Relaxed structures: Zr3C2N

Films of Zr3C2N with (10-10) faces were cut to different thicknesses. Each has the bulk's composition, and bare surfaces. Indices refer to the conventional cell of the ordered crystal (P-3m1). On the cubic axes of the simpler crystal in which C and N aren't told apart, (10-10) is of the type {211}. The in-plane lattice was held at the bulk's, and all atoms relaxed.

Zr3C2N (P-3m1), relaxed in r2SCAN+SOC:
{"group": "P-3m1", "cell": {"a": 3.304, "c": 8.096}, "sites": [["C", "2d", "1/3", "2/3", 0.8277], ["N", "1b", 0, 0, 0.5], ["Zr", "1a", 0, 0, 0], ["Zr", "2d", "1/3", "2/3", 0.3299]]}

The (10-10) surface of Zr3C2N (P-3m1), 5.7 Å film, relaxed in r2SCAN:
12
Lattice="3.3045 0 0 0 8.0959 0 0 0 17.7311" pbc="T T F"
C 0 6.859 6.708
Zr 0 2.74 6.757
N 1.652 3.862 7.435
Zr 1.652 8.013 7.379
Zr 0 5.463 8.235
C 0 1.434 8.434
C 1.652 6.662 9.297
Zr 1.652 2.633 9.496
N 0 4.234 10.297
Zr 0 0.083 10.352
C 1.652 1.237 11.023
Zr 1.652 5.355 10.975

The (10-10) surface of Zr3C2N (P-3m1), 5.7 Å film, relaxed in PBEsol:
12
Lattice="3.2777 0 0 0 8.0255 0 0 0 17.7311" pbc="T T F"
C 0 6.792 6.705
Zr 0 2.715 6.767
Zr 1.639 7.956 7.41
N 1.639 3.842 7.452
Zr 0 5.394 8.253
C 0 1.397 8.436
C 1.639 6.628 9.296
Zr 1.639 2.632 9.478
Zr 0 0.069 10.322
N 0 4.183 10.279
C 1.639 1.233 11.026
Zr 1.639 5.311 10.964

The (10-10) surface of Zr3C2N (P-3m1), 5.7 Å film, relaxed in r2SCAN+SOC:
12
Lattice="3.3043 0 0 0 8.0955 0 0 0 17.7311" pbc="T T F"
C 0 6.858 6.708
Zr 0 2.74 6.756
N 1.652 3.862 7.435
Zr 1.652 8.012 7.379
Zr 0 5.463 8.235
C 0 1.434 8.434
C 1.652 6.662 9.297
Zr 1.652 2.633 9.496
N 0 4.233 10.296
Zr 0 0.083 10.352
C 1.652 1.237 11.023
Zr 1.652 5.355 10.975

The (10-10) surface of Zr3C2N (P-3m1), 8.5 Å film, relaxed in r2SCAN:
18
Lattice="3.3045 0 0 0 8.0959 0 0 0 20.5698" pbc="T T F"
Zr 0 2.772 6.706
C 0 6.816 6.705
Zr 1.652 8.007 7.351
N 1.652 3.889 7.469
Zr 0 5.467 8.276
C 0 1.46 8.36
C 1.652 6.748 9.301
Zr 1.652 2.682 9.426
Zr 0 0 10.285
N 0 4.048 10.285
Zr 1.652 5.414 11.144
C 1.652 1.348 11.269
C 0 6.636 12.21
Zr 0 2.629 12.294
N 1.652 4.207 13.1
Zr 1.652 0.089 13.219
C 0 1.28 13.865
Zr 0 5.324 13.864

The (10-10) surface of Zr3C2N (P-3m1), 8.5 Å film, relaxed in PBEsol:
18
Lattice="3.2777 0 0 0 8.0255 0 0 0 20.5698" pbc="T T F"
Zr 0 2.753 6.721
C 0 6.747 6.715
Zr 1.639 7.946 7.401
N 1.639 3.87 7.482
Zr 0 5.394 8.314
C 0 1.426 8.367
C 1.639 6.69 9.304
Zr 1.639 2.661 9.426
Zr 0 0 10.285
N 0 4.013 10.285
Zr 1.639 5.365 11.143
C 1.639 1.336 11.266
C 0 6.6 12.203
Zr 0 2.631 12.256
N 1.639 4.155 13.087
Zr 1.639 0.079 13.168
Zr 0 5.273 13.849
C 0 1.278 13.855

The (10-10) surface of Zr3C2N (P-3m1), 8.5 Å film, relaxed in r2SCAN+SOC:
18
Lattice="3.3043 0 0 0 8.0955 0 0 0 20.5698" pbc="T T F"
Zr 0 2.772 6.706
C 0 6.816 6.705
Zr 1.652 8.007 7.351
N 1.652 3.889 7.469
Zr 0 5.467 8.275
C 0 1.46 8.36
C 1.652 6.748 9.301
Zr 1.652 2.682 9.426
Zr 0 0 10.285
N 0 4.048 10.285
Zr 1.652 5.414 11.144
C 1.652 1.348 11.269
C 0 6.636 12.21
Zr 0 2.628 12.294
N 1.652 4.206 13.101
Zr 1.652 0.089 13.219
C 0 1.279 13.865
Zr 0 5.324 13.864

The (10-10) surface of Zr3C2N (P-3m1), 11.4 Å film, relaxed in r2SCAN:
24
Lattice="3.3045 0 0 0 8.0959 0 0 0 23.4085" pbc="T T F"
Zr 0 2.791 6.68
C 0 6.811 6.705
Zr 1.652 8.007 7.325
N 1.652 3.898 7.452
C 0 1.479 8.34
Zr 0 5.477 8.285
C 1.652 6.742 9.291
Zr 1.652 2.69 9.383
Zr 0 0.016 10.265
N 0 4.043 10.329
C 1.652 1.372 11.239
Zr 1.652 5.429 11.169
Zr 0 2.667 12.24
C 0 6.724 12.17
N 1.652 4.053 13.08
Zr 1.652 8.08 13.143
Zr 0 5.406 14.025
C 0 1.354 14.117
Zr 1.652 2.619 15.124
C 1.652 6.617 15.068
N 0 4.198 15.957
Zr 0 0.089 16.083
C 1.652 1.285 16.704
Zr 1.652 5.305 16.728

The (10-10) surface of Zr3C2N (P-3m1), 11.4 Å film, relaxed in PBEsol:
24
Lattice="3.2777 0 0 0 8.0255 0 0 0 23.4085" pbc="T T F"
Zr 0 2.774 6.711
C 0 6.742 6.734
Zr 1.639 7.938 7.401
N 1.639 3.879 7.476
Zr 0 5.396 8.338
C 0 1.445 8.354
C 1.639 6.685 9.309
Zr 1.639 2.668 9.402
Zr 0 0.008 10.284
N 0 4.01 10.327
C 1.639 1.358 11.241
Zr 1.639 5.373 11.184
Zr 0 2.652 12.225
C 0 6.667 12.167
N 1.639 4.015 13.081
Zr 1.639 8.018 13.124
Zr 0 5.358 14.007
C 0 1.34 14.099
Zr 1.639 2.63 15.07
C 1.639 6.581 15.055
N 0 4.146 15.933
Zr 0 0.087 16.008
C 1.639 1.284 16.674
Zr 1.639 5.252 16.698

The (10-10) surface of Zr3C2N (P-3m1), 11.4 Å film, relaxed in r2SCAN+SOC:
24
Lattice="3.3043 0 0 0 8.0955 0 0 0 23.4085" pbc="T T F"
Zr 0 2.79 6.679
C 0 6.814 6.705
Zr 1.652 8.008 7.326
N 1.652 3.899 7.45
C 0 1.48 8.34
Zr 0 5.477 8.284
C 1.652 6.741 9.292
Zr 1.652 2.69 9.383
Zr 0 0.016 10.266
N 0 4.044 10.327
C 1.652 1.372 11.239
Zr 1.652 5.429 11.168
Zr 0 2.667 12.24
C 0 6.723 12.17
N 1.652 4.052 13.081
Zr 1.652 8.08 13.142
Zr 0 5.405 14.025
C 0 1.354 14.117
Zr 1.652 2.619 15.124
C 1.652 6.615 15.068
N 0 4.197 15.958
Zr 0 0.087 16.082
C 1.652 1.282 16.704
Zr 1.652 5.305 16.73
